BaCaSnO4 (Cmcm)

This crystal was modelled from BaSrSnO4 (Cmcm) by replacing Sr by Ca.

We optimised the atoms and lattice with plane-wave HSE06 in our DFT code, keeping the symmetry. For comparison we relaxed it with r2SCAN (our DFT code) and the machine-learned potential SevenNet-0.

Computing times, on virtual CPUs of a shared AMD EPYC server
Method | k-points | One run
HSE06 (our DFT code) | 5×5×4 | 39 s on 4 CPUs
r2SCAN (our DFT code) | 5×5×4 | 62 s on 1 CPU
LAK (VASP) | 5×5×4 | not given
TASK (GPAW) | 5×5×4 | not given
SCAN0 (VASP) | 3×3×3 | not given
SevenNet-0 | n/a | under 1 s on 1 CPU
One run is the wall time to compute the 14-atom cell from scratch, at fixed geometry with those k-points, plus any analysis of its bands, orbitals and charges, which differs between methods.

A machine-learned potential finds that this structure, once disturbed, distorts and gains at least 39 meV per atom.

The crystal is orthorhombic (Cmcm). Its primitive cell in fractional coordinates:
a, b, c = 6.943, 6.943, 5.779 Å; α, β, γ = 90°, 90°, 130.89°
O 0.4194 0.5806 0.75
O 0.5806 0.4194 0.25
O 0.0939 0.9061 0.75
O 0.9061 0.0939 0.25
O 0 0.5 0.5
O 0 0.5 0
O 0.5 0 0.5
O 0.5 0 0
Ca 0.6046 0.3954 0.75
Ca 0.3954 0.6046 0.25
Sn 0.2539 0.7461 0.75
Sn 0.7461 0.2539 0.25
Ba 0.8996 0.1004 0.75
Ba 0.1004 0.8996 0.25

Property | Method and value
Band gap (eV) | HSE06 gives 4.36, r2SCAN gives 3.41
Formation energy (eV/atom) | HSE06 gives −2.349, r2SCAN gives −2.551, SevenNet-0 gives −2.332
Volume per atom (Å³) | HSE06 gives 15.04, r2SCAN gives 15.12, SevenNet-0 gives 15.69
Harmonic-mean electron mass (m_e) | r2SCAN gives 0.381

In HSE06 the gap is nearly direct. Local-orbital PBEsol in the program CP2K disagrees on the band gap, giving 2.15 eV. SCAN0 typically makes a semiconductor's gap 0.7 eV too wide. The hybrid SCAN0 in the program VASP disagrees on the band gap, giving 5.48 eV.

At 0 K, HSE06 finds it unstable, with imaginary vibration at the zone centre (down to 159i cm⁻¹).